Relaxed structures: GdNiZn

In GdNiZn, one Ni atom in 9 (9-fold site) was replaced by Al or Ag. All runs used one cell of 27 atoms, in which the atoms and the lattice relaxed.

GdNiZn (P31m), spin-polarized, relaxed in PBEsol:
{"group": "P31m", "cell": {"a": 6.938, "c": 3.742}, "sites": [["Gd", "3c", 0, 0.4115, 0.0002], ["Ni", "1a", 0, 0, 0.9993], ["Ni", "2b", "1/3", "2/3", 0.5003], ["Zn", "3c", 0, 0.7607, 0.4998]]}

Al substituting for Ni (9-fold site) in GdNiZn (P31m), 1 in 9, spin-polarized, relaxed in PBEsol:
{"group": "R3", "cell": {"a": 11.979, "c": 11.528}, "sites": [["Al", "3a", 0, 0, 0.4977], ["Gd", "9b", 0.0587, 0.8558, 0.3222], ["Gd", "9b", 0.0591, 0.8637, 0.0006], ["Gd", "9b", 0.0619, 0.8606, 0.6775], ["Ni", "3a", 0, 0, 0.1661], ["Ni", "3a", 0, 0, 0.8361], ["Ni", "9b", 0.0008, 0.3326, 0.3333], ["Ni", "9b", 0.0022, 0.6726, 0.4998], ["Zn", "9b", 0.156, 0.4135, 0.8331], ["Zn", "9b", 0.1564, 0.4076, 0.5018], ["Zn", "9b", 0.1594, 0.4161, 0.165]]}

Ag substituting for Ni (9-fold site) in GdNiZn (P31m), 1 in 9, spin-polarized, relaxed in PBEsol:
{"group": "R3", "cell": {"a": 12.074, "c": 11.363}, "sites": [["Ag", "3a", 0, 0, 0.1666], ["Gd", "9b", 0.0588, 0.8639, 0.6661], ["Gd", "9b", 0.06, 0.8571, 0.9925], ["Gd", "9b", 0.0625, 0.8593, 0.3416], ["Ni", "3a", 0, 0, 0.4993], ["Ni", "3a", 0, 0, 0.8347], ["Ni", "9b", 0.0003, 0.3334, 0.3333], ["Ni", "9b", 0.0006, 0.67, 0.1666], ["Zn", "9b", 0.1559, 0.409, 0.8316], ["Zn", "9b", 0.1582, 0.4103, 0.1673], ["Zn", "9b", 0.1594, 0.4145, 0.5008]]}
